Relaxed structures: Hf2AsP

In Hf2AsP, one Hf atom in 32 was replaced by Zr, Ta or W. All runs used one cell of 64 atoms, in which the atoms and the lattice relaxed.

Hf2AsP (R-3m), relaxed in r2SCAN (our DFT code):
{"group": "R-3m", "cell": {"a": 3.74, "c": 18.594}, "sites": [["As", "3a", 0, 0, 0], ["Hf", "6c", 0, 0, 0.2413], ["P", "3b", 0, 0, 0.5]]}

Hf2AsP (R-3m), relaxed in PBEsol (our DFT code):
{"group": "R-3m", "cell": {"a": 3.702, "c": 18.512}, "sites": [["As", "3a", 0, 0, 0], ["Hf", "6c", 0, 0, 0.2414], ["P", "3b", 0, 0, 0.5]]}

Hf2AsP (R-3m), relaxed in SOGGA (VASP):
{"group": "R-3m", "cell": {"a": 3.688, "c": 18.47}, "sites": [["As", "3a", 0, 0, 0], ["Hf", "6c", 0, 0, 0.2414], ["P", "3b", 0, 0, 0.5]]}

Hf2AsP (R-3m), relaxed in HSE06 (our DFT code):
{"group": "R-3m", "cell": {"a": 3.735, "c": 18.598}, "sites": [["As", "3a", 0, 0, 0], ["Hf", "6c", 0, 0, 0.2414], ["P", "3b", 0, 0, 0.5]]}

Zr substituting for Hf in Hf2AsP (R-3m), 1 in 32, relaxed in r2SCAN (our DFT code):
{"group": "R3m", "cell": {"a": 14.965, "c": 18.596}, "sites": [["As", "3a", 0, 0, 0.25], ["As", "9b", 0, 0.5, 0.25], ["As", "9b", 0.0839, 0.1679, 0.9162], ["As", "9b", 0.1666, 0.0833, 0.5833], ["As", "18c", 0, 0.2501, 0.25], ["Hf", "3a", 0, 0, 0.4913], ["Hf", "9b", 0.0001, 0.5, 0.0086], ["Hf", "9b", 0.0003, 0.5001, 0.4914], ["Hf", "9b", 0.0832, 0.1664, 0.158], ["Hf", "9b", 0.0833, 0.1667, 0.6753], ["Hf", "9b", 0.1665, 0.0833, 0.8249], ["Hf", "9b", "1/6", "1/12", 0.342], ["Hf", "18c", 0.0001, 0.25, 0.4913], ["Hf", "18c", 0.0836, 0.4169, 0.6753], ["P", "3a", 0, 0, 0.75], ["P", "9b", 0.0001, 0.5, 0.75], ["P", "9b", 0.0833, 0.1666, 0.4166], ["P", "9b", 0.1676, 0.0838, 0.0839], ["P", "18c", 0.0834, 0.4166, 0.4166], ["Zr", "3a", 0, 0, 0.0087]]}

Zr substituting for Hf in Hf2AsP (R-3m), 1 in 32, relaxed in PBEsol (our DFT code):
{"group": "R3m", "cell": {"a": 14.812, "c": 18.521}, "sites": [["As", "3a", 0, 0, 0.25], ["As", "9b", 0.0001, 0.5, 0.25], ["As", "9b", 0.0839, 0.1678, 0.9162], ["As", "9b", 0.1666, 0.0833, 0.5833], ["As", "18c", 0.0833, 0.4166, 0.9167], ["Hf", "3a", 0, 0, 0.4914], ["Hf", "9b", 0.0001, 0.5, 0.0085], ["Hf", "9b", 0.0002, 0.5001, 0.4913], ["Hf", "9b", 0.0833, 0.1665, 0.1581], ["Hf", "9b", 0.0833, 0.1667, 0.6753], ["Hf", "9b", 0.1665, 0.0833, 0.8249], ["Hf", "9b", 0.1667, 0.0833, 0.3419], ["Hf", "18c", 0.0001, 0.25, 0.4914], ["Hf", "18c", 0.0836, 0.4168, 0.6753], ["P", "3a", 0, 0, 0.75], ["P", "9b", 0.0001, 0.5, 0.75], ["P", "9b", 0.0833, 0.1666, 0.4166], ["P", "9b", 0.1673, 0.0837, 0.0838], ["P", "18c", 0.0834, 0.4166, 0.4166], ["Zr", "3a", 0, 0, 0.0085]]}

Zr substituting for Hf in Hf2AsP (R-3m), 1 in 32, relaxed in SOGGA (VASP):
{"group": "R3m", "cell": {"a": 14.757, "c": 18.473}, "sites": [["As", "3a", 0, 0, 0.25], ["As", "9b", 0.0001, 0.5, 0.25], ["As", "9b", 0.0839, 0.1679, 0.9162], ["As", "9b", 0.1666, 0.0833, 0.5833], ["As", "18c", 0.0833, 0.4166, 0.9167], ["Hf", "3a", 0, 0, 0.4914], ["Hf", "9b", 0.0001, 0.5, 0.0085], ["Hf", "9b", 0.0002, 0.5001, 0.4913], ["Hf", "9b", 0.0833, 0.1666, 0.1581], ["Hf", "9b", 0.0833, 0.1667, 0.6753], ["Hf", "9b", 0.1665, 0.0833, 0.825], ["Hf", "9b", 0.1667, "1/12", 0.3419], ["Hf", "18c", 0.0001, 0.25, 0.4914], ["Hf", "18c", 0.0836, 0.4168, 0.6753], ["P", "3a", 0, 0, 0.75], ["P", "9b", 0.0001, 0.5, 0.75], ["P", "9b", 0.0833, 0.1666, 0.4166], ["P", "9b", 0.1673, 0.0837, 0.0838], ["P", "18c", 0.0834, 0.4166, 0.4166], ["Zr", "3a", 0, 0, 0.0085]]}

Zr substituting for Hf in Hf2AsP (R-3m), 1 in 32, relaxed in HSE06 (our DFT code):
{"group": "R3m", "cell": {"a": 14.941, "c": 18.606}, "sites": [["As", "3a", 0, 0, 0.25], ["As", "9b", 0.0001, 0.5, 0.25], ["As", "9b", 0.0838, 0.1675, 0.9163], ["As", "9b", 0.1666, 0.0833, 0.5833], ["As", "18c", 0, 0.2501, 0.25], ["Hf", "3a", 0, 0, 0.4913], ["Hf", "9b", 0.0001, 0.5, 0.4914], ["Hf", "9b", 0.0001, 0.5, 0.0086], ["Hf", "9b", 0.0832, 0.1663, 0.1579], ["Hf", "9b", 0.0833, 0.1667, 0.6753], ["Hf", "9b", 0.1665, 0.0833, 0.8249], ["Hf", "9b", 0.1667, 0.0833, 0.3419], ["Hf", "18c", 0.0002, 0.25, 0.4913], ["Hf", "18c", 0.0837, 0.4169, 0.6752], ["P", "3a", 0, 0, 0.7501], ["P", "9b", 0.0001, 0.5001, 0.75], ["P", "9b", 0.0833, 0.1666, 0.4166], ["P", "9b", 0.1673, 0.0837, 0.0838], ["P", "18c", 0.0833, 0.4166, 0.4166], ["Zr", "3a", 0, 0, 0.009]]}

Ta substituting for Hf in Hf2AsP (R-3m), 1 in 32, relaxed in r2SCAN (our DFT code):
{"group": "R3m", "cell": {"a": 14.953, "c": 18.548}, "sites": [["As", "3a", 0, 0, 0.2504], ["As", "9b", 0.0004, 0.5002, 0.2498], ["As", "9b", 0.0801, 0.1601, 0.9184], ["As", "9b", 0.1667, 0.0833, 0.5832], ["As", "18c", 0.0006, 0.2499, 0.2497], ["Hf", "3a", 0, 0, 0.4916], ["Hf", "9b", 0.082, 0.164, 0.1566], ["Hf", "9b", 0.0835, 0.167, 0.6753], ["Hf", "9b", 0.1667, 0.3334, 0.8255], ["Hf", "9b", 0.167, 0.0835, 0.3419], ["Hf", "9b", 0.167, 0.3341, 0.3425], ["Hf", "9b", 0.1679, 0.084, 0.8241], ["Hf", "18c", 0.0003, 0.2502, 0.4911], ["Hf", "18c", 0.0006, 0.2499, 0.0074], ["P", "3a", 0, 0, 0.75], ["P", "9b", 0.0007, 0.5003, 0.7499], ["P", "9b", 0.0833, 0.1665, 0.4165], ["P", "9b", 0.1682, 0.0841, 0.0829], ["P", "18c", 0.0009, 0.2509, 0.7498], ["Ta", "3a", 0, 0, 0.0196]]}

Ta substituting for Hf in Hf2AsP (R-3m), 1 in 32, relaxed in PBEsol (our DFT code):
{"group": "R3m", "cell": {"a": 14.799, "c": 18.479}, "sites": [["As", "3a", 0, 0, 0.2503], ["As", "9b", 0.0005, 0.5003, 0.2499], ["As", "9b", 0.0794, 0.1587, 0.9184], ["As", "9b", 0.1664, 0.0832, 0.5832], ["As", "18c", 0.0008, 0.2501, 0.2498], ["Hf", "3a", 0, 0, 0.4912], ["Hf", "9b", 0.0007, 0.5003, 0.4927], ["Hf", "9b", 0.0823, 0.1646, 0.1569], ["Hf", "9b", 0.0833, 0.1667, 0.6755], ["Hf", "9b", 0.1672, 0.3343, 0.3423], ["Hf", "9b", 0.1672, 0.0836, 0.3417], ["Hf", "9b", 0.1684, 0.0842, 0.8239], ["Hf", "18c", 0.0002, 0.25, 0.4911], ["Hf", "18c", 0.0008, 0.2498, 0.0074], ["P", "3a", 0, 0, 0.7503], ["P", "9b", 0.0006, 0.5003, 0.7499], ["P", "9b", 0.0833, 0.1666, 0.4162], ["P", "9b", 0.1685, 0.0843, 0.0832], ["P", "18c", 0.001, 0.2512, 0.7497], ["Ta", "3a", 0, 0, 0.019]]}

Ta substituting for Hf in Hf2AsP (R-3m), 1 in 32, relaxed in SOGGA (VASP):
{"group": "R3m", "cell": {"a": 14.748, "c": 18.424}, "sites": [["As", "3a", 0, 0, 0.2504], ["As", "9b", 0.0004, 0.5002, 0.2499], ["As", "9b", 0.079, 0.158, 0.9183], ["As", "9b", 0.1665, 0.0833, 0.5832], ["As", "18c", 0.0009, 0.25, 0.2498], ["Hf", "3a", 0, 0, 0.4914], ["Hf", "9b", 0.0012, 0.5006, 0.4929], ["Hf", "9b", 0.0823, 0.1645, 0.1569], ["Hf", "9b", 0.0833, 0.1667, 0.6752], ["Hf", "9b", 0.1672, 0.3343, 0.3423], ["Hf", "9b", 0.1672, 0.0836, 0.3418], ["Hf", "9b", 0.1687, 0.0844, 0.8236], ["Hf", "18c", 0.0002, 0.2501, 0.4912], ["Hf", "18c", 0.001, 0.2498, 0.0073], ["P", "3a", 0, 0, 0.7502], ["P", "9b", 0.0006, 0.5003, 0.7501], ["P", "9b", 0.0833, 0.1666, 0.4163], ["P", "9b", 0.1689, 0.0845, 0.0834], ["P", "18c", 0.0011, 0.2514, 0.7496], ["Ta", "3a", 0, 0, 0.0193]]}

Ta substituting for Hf in Hf2AsP (R-3m), 1 in 32, relaxed in HSE06 (our DFT code):
{"group": "R3m", "cell": {"a": 14.934, "c": 18.549}, "sites": [["As", "3a", 0, 0, 0.2504], ["As", "9b", 0.0007, 0.5003, 0.2499], ["As", "9b", 0.0794, 0.1587, 0.9186], ["As", "9b", 0.1665, 0.0833, 0.5832], ["As", "18c", 0.001, 0.2501, 0.2497], ["Hf", "3a", 0, 0, 0.4915], ["Hf", "9b", 0.0001, 0.5001, 0.4926], ["Hf", "9b", 0.0819, 0.1638, 0.1565], ["Hf", "9b", 0.0835, 0.167, 0.6754], ["Hf", "9b", 0.1671, 0.0835, 0.3417], ["Hf", "9b", 0.1672, 0.3344, 0.3426], ["Hf", "9b", 0.1685, 0.0842, 0.8241], ["Hf", "18c", 0.0003, 0.2501, 0.491], ["Hf", "18c", 0.0007, 0.2498, 0.0072], ["P", "3a", 0, 0, 0.7502], ["P", "9b", 0.0007, 0.5004, 0.7499], ["P", "9b", 0.0832, 0.1664, 0.4163], ["P", "9b", 0.1686, 0.0843, 0.083], ["P", "18c", 0.0011, 0.2512, 0.7498], ["Ta", "3a", 0, 0, 0.0203]]}

W substituting for Hf in Hf2AsP (R-3m), 1 in 32, relaxed in r2SCAN (our DFT code):
{"group": "R3m", "cell": {"a": 14.964, "c": 18.501}, "sites": [["As", "3a", 0, 0, 0.2504], ["As", "9b", 0.0014, 0.5007, 0.2497], ["As", "9b", 0.0773, 0.1547, 0.9204], ["As", "9b", 0.1664, 0.0832, 0.5833], ["As", "18c", 0.0027, 0.249, 0.2488], ["Hf", "3a", 0, 0, 0.4921], ["Hf", "9b", 0.0036, 0.5018, 0.495], ["Hf", "9b", 0.0799, 0.1598, 0.1536], ["Hf", "9b", 0.084, 0.168, 0.6755], ["Hf", "9b", 0.1669, 0.0834, 0.3415], ["Hf", "9b", 0.1681, 0.3362, 0.3437], ["Hf", "9b", 0.1692, 0.0846, 0.8246], ["Hf", "18c", 0.0001, 0.2502, 0.491], ["Hf", "18c", 0.002, 0.2534, 0.0058], ["P", "3a", 0, 0, 0.75], ["P", "9b", 0.0011, 0.5005, 0.7496], ["P", "9b", 0.0833, 0.1665, 0.4163], ["P", "9b", 0.1722, 0.0861, 0.0804], ["P", "18c", 0.0016, 0.2514, 0.7504], ["W", "3a", 0, 0, 0.0306]]}

W substituting for Hf in Hf2AsP (R-3m), 1 in 32, relaxed in PBEsol (our DFT code):
{"group": "R3m", "cell": {"a": 14.813, "c": 18.414}, "sites": [["As", "3a", 0, 0, 0.2503], ["As", "9b", 0.0013, 0.5007, 0.2498], ["As", "9b", 0.0758, 0.1516, 0.9206], ["As", "9b", 0.1664, 0.0832, 0.5833], ["As", "18c", 0.0029, 0.249, 0.249], ["Hf", "3a", 0, 0, 0.4918], ["Hf", "9b", 0.0032, 0.5016, 0.4951], ["Hf", "9b", 0.0806, 0.1611, 0.1541], ["Hf", "9b", 0.0837, 0.1674, 0.6755], ["Hf", "9b", 0.1671, 0.0835, 0.3416], ["Hf", "9b", 0.1679, 0.3359, 0.3435], ["Hf", "9b", 0.1695, 0.0847, 0.8238], ["Hf", "18c", 0.0001, 0.2501, 0.4912], ["Hf", "18c", 0.0024, 0.2528, 0.0056], ["P", "3a", 0, 0, 0.7501], ["P", "9b", 0.0009, 0.5004, 0.7499], ["P", "9b", 0.0833, 0.1666, 0.4163], ["P", "9b", 0.172, 0.086, 0.0809], ["P", "18c", 0.0019, 0.2519, 0.7501], ["W", "3a", 0, 0, 0.0286]]}

W substituting for Hf in Hf2AsP (R-3m), 1 in 32, relaxed in SOGGA (VASP):
{"group": "R3m", "cell": {"a": 14.755, "c": 18.368}, "sites": [["As", "3a", 0, 0, 0.2503], ["As", "9b", 0.0014, 0.5007, 0.2499], ["As", "9b", 0.0752, 0.1505, 0.9207], ["As", "9b", 0.1663, 0.0831, 0.5833], ["As", "18c", 0.0032, 0.249, 0.249], ["Hf", "3a", 0, 0, 0.4917], ["Hf", "9b", 0.0037, 0.5018, 0.4955], ["Hf", "9b", 0.0805, 0.1609, 0.154], ["Hf", "9b", 0.0837, 0.1673, 0.6756], ["Hf", "9b", 0.1672, 0.0836, 0.3415], ["Hf", "9b", 0.168, 0.3361, 0.3435], ["Hf", "9b", 0.1698, 0.0849, 0.8237], ["Hf", "18c", 0.0002, 0.2501, 0.4912], ["Hf", "18c", 0.0027, 0.2528, 0.0054], ["P", "3a", 0, 0, 0.7503], ["P", "9b", 0.0009, 0.5005, 0.7499], ["P", "9b", 0.0833, 0.1666, 0.4162], ["P", "9b", 0.1726, 0.0863, 0.081], ["P", "18c", 0.0021, 0.2522, 0.7501], ["W", "3a", 0, 0, 0.0287]]}

W substituting for Hf in Hf2AsP (R-3m), 1 in 32, relaxed in HSE06 (our DFT code):
{"group": "R3m", "cell": {"a": 14.943, "c": 18.501}, "sites": [["As", "3a", 0, 0, 0.2502], ["As", "9b", 0.0019, 0.5009, 0.2498], ["As", "9b", 0.076, 0.152, 0.9211], ["As", "9b", 0.1663, 0.0832, 0.5834], ["As", "18c", 0.0036, 0.2488, 0.2487], ["Hf", "3a", 0, 0, 0.4924], ["Hf", "9b", 0.0049, 0.5024, 0.4959], ["Hf", "9b", 0.0796, 0.1591, 0.1529], ["Hf", "9b", 0.0841, 0.1683, 0.6756], ["Hf", "9b", 0.1669, 0.0835, 0.3413], ["Hf", "9b", 0.1686, 0.3373, 0.3442], ["Hf", "9b", 0.1702, 0.0851, 0.8246], ["Hf", "18c", 0.0026, 0.2538, 0.0053], ["Hf", "18c", 0.0831, 0.4163, 0.1576], ["P", "3a", 0, 0, 0.7503], ["P", "9b", 0.0012, 0.5006, 0.7495], ["P", "9b", 0.0833, 0.1666, 0.4162], ["P", "9b", 0.1734, 0.0867, 0.0802], ["P", "18c", 0.0021, 0.2518, 0.7505], ["W", "3a", 0, 0, 0.0311]]}
